Orthorhombic ScPdAg from first principles

The starting structure is a calculated one from the Alexandria database (agm005643216).

r2SCAN: meta-GGA DFT, gave the structure
HSE06: hybrid DFT, relaxed for itself
PBEsol: plane-wave DFT, relaxed for itself
PET-MAD-S 1.6: machine-learned potential, relaxed for itself

Computing times, on virtual CPUs of a shared Intel Xeon server
Method | k-points | One run
r2SCAN | 10×8×10 | 2.2 min on 2 CPUs
PBEsol | 10×8×10 | 2.9 min on 1 CPU
r2SCAN+SOC | 10×8×10 | 6.2 min on 2 CPUs
HSE12s | 8×7×8 | 2.6 min on 8 CPUs
HSE06 | 8×7×8 | 2.6 min on 8 CPUs
PET-MAD-S 1.6 | n/a | under 1 s on 1 CPU
One run is the wall time to compute the 6-atom cell from scratch, at fixed geometry with those k-points, plus any analysis of its bands, orbitals and charges, which differs between methods.

HSE06 tends to make a metal's bands too wide and its moments too large, so a GGA is often nearer to measurement. The density of states is a broadened average over interpolated bands, and can be 20% or more from the value at the Fermi level itself.

The crystal is orthorhombic (Cmcm). Its primitive cell in fractional coordinates:
a, b, c = 3.502, 4.326, 7.151 Å; α, β, γ = 90°, 75.83°, 90°
Sc 0.089 0.75 0.8221
Sc 0.911 0.25 0.1779
Pd 0.4284 0.75 0.1433
Pd 0.5716 0.25 0.8567
Ag 0.7602 0.75 0.4796
Ag 0.2398 0.25 0.5204

Property | r2SCAN | HSE06 | PBEsol | PET-MAD-S 1.6
Formation energy (eV/atom) | −0.622 | −0.709 | −0.619 | −0.623
Volume per atom (Å³) | 17.50 | 17.68 | 17.01 | 17.58
Bulk modulus (GPa) | n/a | 106 | 120 | 97
Density of states at E_F (states/eV per atom) | 0.46 | 0.35 | 0.49 | n/a
Shear modulus (GPa) | n/a | 39 | 39 | 31
Debye temperature from elasticity (K) | n/a | 280 | 280 | 250
Highest phonon at Γ (cm⁻¹) | 240 | 240 | 247 | 222

It has no band gap in r2SCAN. It has none in HSE12s or HSE06 either.

At 0 K, r2SCAN finds no imaginary vibration at the zone centre.